Relaxed structures: MoWS4

One point defect at a time was put into a sheet of MoWS4: S vacancy (next to 1 Mo and 2 W); W vacancy; S-on-W antisite. The perfect cell has 36 atoms. Its lattice was held, and the atoms relaxed.

A neutral S vacancy (next to 1 Mo and 2 W) in a sheet of MoWS4, 36-atom cell, relaxed in PBEsol:
35
Lattice="9.4321 5.4457 0 -9.4321 5.4457 0 0 0 16.3135" pbc="T T F"
S 1.572 5.911 6.516
S -3.143 3.186 6.621
S -0.016 3.2 6.586
S 3.16 3.2 6.586
S -7.86 5.905 6.619
S -4.717 5.907 6.624
S -1.564 5.889 6.587
S 4.708 5.889 6.587
S 7.861 5.907 6.624
S -3.145 8.631 6.621
S 0.023 8.632 6.592
S 3.121 8.632 6.592
Mo 1.572 2.311 8.149
W 0.057 5.023 8.105
W 3.087 5.023 8.105
Mo 1.572 7.663 8.116
Mo -1.567 2.288 8.179
W -6.293 4.988 8.181
W -3.135 4.996 8.179
W 6.279 4.996 8.179
Mo -4.721 7.734 8.179
Mo -1.546 7.714 8.153
Mo 4.69 7.714 8.153
W 0.005 10.434 8.181
S -3.161 3.175 9.729
S 0.041 3.257 9.706
S 3.103 3.257 9.706
S -7.86 5.93 9.729
S -4.716 5.906 9.743
S -1.491 5.903 9.705
S 4.635 5.903 9.705
S 7.86 5.906 9.743
S -3.127 8.621 9.729
S 0.038 8.567 9.711
S 3.107 8.567 9.711

A neutral W vacancy in a sheet of MoWS4, 36-atom cell, relaxed in PBEsol:
35
Lattice="9.4321 5.4457 0 -9.4321 5.4457 0 0 0 16.3135" pbc="T T F"
S 0 3.136 6.6
S -3.167 3.192 6.597
S 3.167 3.192 6.597
S -7.823 5.927 6.59
S -4.695 5.925 6.6
S -1.565 5.882 6.599
S 1.565 5.882 6.599
S 4.695 5.925 6.6
S 7.823 5.927 6.59
S 0 8.589 6.588
S -3.101 8.654 6.604
S 3.101 8.654 6.604
Mo -1.6 2.245 8.157
Mo 1.6 2.245 8.157
W -6.307 5.042 8.157
W -3.142 4.993 8.157
W 0 4.956 8.157
W 3.142 4.993 8.157
W 6.307 5.042 8.157
Mo -4.684 7.747 8.157
Mo -1.524 7.725 8.157
Mo 1.524 7.725 8.157
Mo 4.684 7.747 8.157
S 0 3.136 9.713
S -3.167 3.192 9.716
S 3.167 3.192 9.716
S -7.823 5.927 9.724
S -4.695 5.925 9.714
S -1.565 5.882 9.714
S 1.565 5.882 9.714
S 4.695 5.925 9.714
S 7.823 5.927 9.724
S 0 8.589 9.726
S -3.101 8.654 9.71
S 3.101 8.654 9.71

A neutral S-on-W antisite in a sheet of MoWS4, 36-atom cell, relaxed in PBEsol:
36
Lattice="9.4321 5.4457 0 -9.4321 5.4457 0 0 0 16.3135" pbc="T T F"
S -3.173 3.221 6.586
S 0.019 3.161 6.602
S 3.186 3.204 6.585
S -7.796 5.945 6.628
S -4.678 5.941 6.587
S -1.554 5.889 6.583
S 1.585 5.869 6.585
S 4.703 5.935 6.582
S 7.81 5.991 6.6
S -3.125 8.646 6.584
S 0.046 8.558 6.606
S 3.135 8.661 6.603
Mo -1.607 2.339 8.155
Mo 1.632 2.286 8.155
W -3.131 5.018 8.155
W 0.012 4.975 8.155
W 3.164 4.997 8.155
W 6.245 5.032 8.155
W -6.26 5.05 8.155
Mo -4.688 7.748 8.155
Mo -1.564 7.679 8.155
Mo 1.608 7.672 8.155
Mo 4.703 7.75 8.155
S -0.617 10.085 8.155
S -3.173 3.221 9.725
S 0.019 3.161 9.709
S 3.186 3.204 9.726
S -7.796 5.945 9.683
S -4.678 5.941 9.724
S -1.554 5.889 9.728
S 1.585 5.869 9.726
S 4.703 5.935 9.729
S 7.81 5.991 9.711
S -3.125 8.646 9.727
S 0.046 8.558 9.705
S 3.135 8.661 9.708
